Relaxed structures: Pb2HfZrO6

A uniaxial stress strained Pb2HfZrO6 along [11-20]. Positive strain is tensile. The atoms and the rest of the lattice relaxed, so that the only stress is the imposed one.

Pb2HfZrO6 (R3m), -0.5% uniaxial strain along [11-20], relaxed in PBEsol (VASP):
{"group": "Cm", "cell": {"a": 10.136, "b": 5.813, "c": 5.911, "beta": 124.88}, "sites": [["Hf", "2a", 0.011, 0.5, 0.5318], ["O", "2a", 0.2526, 0.5, 0.7353], ["O", "2a", 0.2552, 0, 0.2388], ["O", "4b", 0.4914, 0.2368, 0.2382], ["O", "4b", 0.4916, 0.2611, 0.7356], ["Pb", "2a", 0.2851, 0, 0.8567], ["Pb", "2a", 0.2862, 0.5, 0.3589], ["Zr", "2a", 0.0118, 0, 0.0342]]}

Pb2HfZrO6 (R3m), +0.5% uniaxial strain along [11-20], relaxed in PBEsol (VASP):
{"group": "Cm", "cell": {"a": 10.102, "b": 5.871, "c": 5.891, "beta": 124.84}, "sites": [["Hf", "2a", 0.0103, 0.5, 0.5323], ["O", "2a", 0.2525, 0.5, 0.7354], ["O", "2a", 0.255, 0, 0.2379], ["O", "4b", 0.4914, 0.2612, 0.7353], ["O", "4b", 0.4918, 0.2363, 0.2384], ["Pb", "2a", 0.286, 0, 0.8568], ["Pb", "2a", 0.2864, 0.5, 0.3589], ["Zr", "2a", 0.0112, 0, 0.0347]]}

Pb2HfZrO6 (R3m), +1% uniaxial strain along [11-20], relaxed in PBEsol (VASP):
{"group": "Cm", "cell": {"a": 10.086, "b": 5.901, "c": 5.881, "beta": 124.83}, "sites": [["Hf", "2a", 0.01, 0.5, 0.5325], ["O", "2a", 0.2525, 0.5, 0.7355], ["O", "2a", 0.2549, 0, 0.2375], ["O", "4b", 0.4912, 0.2612, 0.7351], ["O", "4b", 0.4921, 0.2361, 0.2384], ["Pb", "2a", 0.2864, 0, 0.8568], ["Pb", "2a", 0.2865, 0.5, 0.359], ["Zr", "2a", 0.0109, 0, 0.035]]}

Pb2HfZrO6 (R3m), +1% uniaxial strain along [11-20], other dimensions held, relaxed in PBEsol (VASP):
{"group": "Cm", "cell": {"a": 10.119, "b": 5.901, "c": 5.901, "beta": 124.86}, "sites": [["Hf", "2a", 0.0101, 0.5, 0.5322], ["O", "2a", 0.2522, 0.5, 0.7349], ["O", "2a", 0.2547, 0, 0.2372], ["O", "4b", 0.4912, 0.261, 0.7347], ["O", "4b", 0.4918, 0.2363, 0.2379], ["Pb", "2a", 0.2867, 0, 0.8584], ["Pb", "2a", 0.287, 0.5, 0.3606], ["Zr", "2a", 0.0109, 0, 0.0347]]}
